Crystal record: Mn5AlSi4 (P4/mmm)

This crystal was built from Fe5AlSi4 (P4/mmm) by replacing Fe by Mn.

How was it computed?
Structure relaxed by r2SCAN in the program VASP. Also run on that structure: OFR2 (VASP). Relaxed separately: PBEsol (VASP) and the machine-learned potential PET-OMat-S.

Computing times, on virtual CPUs of a shared Intel Xeon server
Method | k-points | One run
r2SCAN (VASP) | 11×11×2 | not given
PBEsol (VASP) | 11×11×2 | not given
OFR2 (VASP) | 11×11×2 | not given
PET-OMat-S | n/a | under 1 s on 1 CPU
PBEsol+DMFT (w2dynamics) | 12×12×2 | 16 min on 8 CPUs
One run is the wall time to compute the 10-atom cell from scratch, at fixed geometry with those k-points, plus any analysis of its bands, orbitals and charges, which differs between methods. DMFT's k-points and times are for primitive cells, which can have fewer atoms, and one run covers its bands and all the iterations of its loop.

r2SCAN tends to overstate a metal's moments. The formation energy's elemental references include antiferromagnetic fcc Mn. OFR2 is an orbital-free form of r2SCAN, made for metals, which takes the density's Laplacian in place of the kinetic energy density. The density of states is a broadened average over interpolated bands, and can be 20% or more from the value at the Fermi level itself. The spins were started parallel, and another order may lie lower.

Where are the atoms?
The crystal is tetragonal (P4/mmm). Its primitive cell in POSCAR format:
Mn5AlSi4
1.0
2.7401 0 0
0 2.7401 0
0 0 15.4973
Al Si Mn
1 4 5
Direct
0.5 0.5 0.5
0.5 0.5 0.1051
0.5 0.5 0.8949
0.5 0.5 0.2758
0.5 0.5 0.7242
0 0 0
0 0 0.1893
0 0 0.8107
0 0 0.3792
0 0 0.6208

What does the calculation predict?
Property | r2SCAN | PBEsol | PET-OMat-S | OFR2
Formation energy (eV/atom) | −0.211 | −0.420 | −0.357 | n/a
Spin moment per atom (μB) | 0.67 | 0.34 | n/a | 0.60
Volume per atom (Å³) | 11.64 | 11.00 | 11.45 | n/a
Bulk modulus (GPa) | n/a | n/a | 170 | n/a
Density of states at E_F (states/eV per atom) | 0.42 | 0.96 | n/a | 0.49

It has no band gap in r2SCAN, and the states at the Fermi level are mainly Mn d. Dynamical mean-field theory (PBEsol+DMFT in w2dynamics; U = 6 eV and J = 0.76 eV on Mn d) describes the paramagnet at 600 K. Such results depend on U and J. The paramagnet is a bad metal, in which d electrons of Mn scatter too strongly to form quasiparticles, so it has no mass enhancement. It has unscreened d moments of up to 2.1 μB.

What is known of its stability?
At 0 K, PET-OMat-S finds no imaginary vibration in a supercell of 40 atoms.